Relaxed structures: PtAl2

One point defect at a time was put into PtAl2: Al vacancy; C interstitial; O interstitial. The perfect cell has 24 atoms. Its lattice was held, and the atoms relaxed.

A neutral C interstitial in PtAl2 (Fm-3m), 24-atom cell, relaxed in PBEsol (VASP):
25
Lattice="0 5.896 5.896 5.896 0 5.896 5.896 5.896 0" pbc="T T T"
Al 1.555 1.34 1.496
Al 4.363 4.378 1.539
C 2.912 4.813 2.991
Pt 5.851 8.699 2.964
Al 4.406 1.34 4.347
Al 1.521 4.214 4.381
Al 4.338 4.29 4.407
Al 7.349 4.34 4.449
Al 7.381 7.216 4.418
Al 4.564 7.385 4.664
Pt 0.087 5.735 5.815
Pt 5.862 5.729 5.936
Pt 8.834 8.699 5.947
Pt 2.942 8.778 5.925
Al 10.7 7.482 6.994
Al 7.135 7.385 7.234
Al 4.385 4.348 7.413
Al 4.365 7.265 7.434
Al 7.363 10.237 7.385
Al 7.392 4.29 7.46
Pt 9.066 6.791 8.628
Pt 5.874 8.778 8.856
Pt 8.823 11.662 8.871
Al 10.309 10.237 10.331
Al 7.321 7.361 10.373

A neutral O interstitial in PtAl2 (Fm-3m), 24-atom cell, relaxed in PBEsol (VASP):
{"group": "Imm2", "cell": {"a": 8.338, "b": 11.792, "c": 8.338}, "sites": [["Al", "4d", 0, 0.1204, 0.2527], ["Al", "4d", 0, 0.1232, 0.7538], ["Al", "4d", 0, 0.3566, 0.2546], ["Al", "4d", 0, 0.3757, 0.7494], ["Al", "8e", 0.2471, 0.1285, 0.0065], ["Al", "8e", 0.2482, 0.1236, 0.5004], ["O", "2b", 0, 0.5, 0.3144], ["Pt", "4c", 0.2356, 0, 0.7547], ["Pt", "4c", 0.2489, 0.5, 0.7499], ["Pt", "4d", 0, 0.2464, 0.5046], ["Pt", "4d", 0, 0.2531, 0.0012]]}
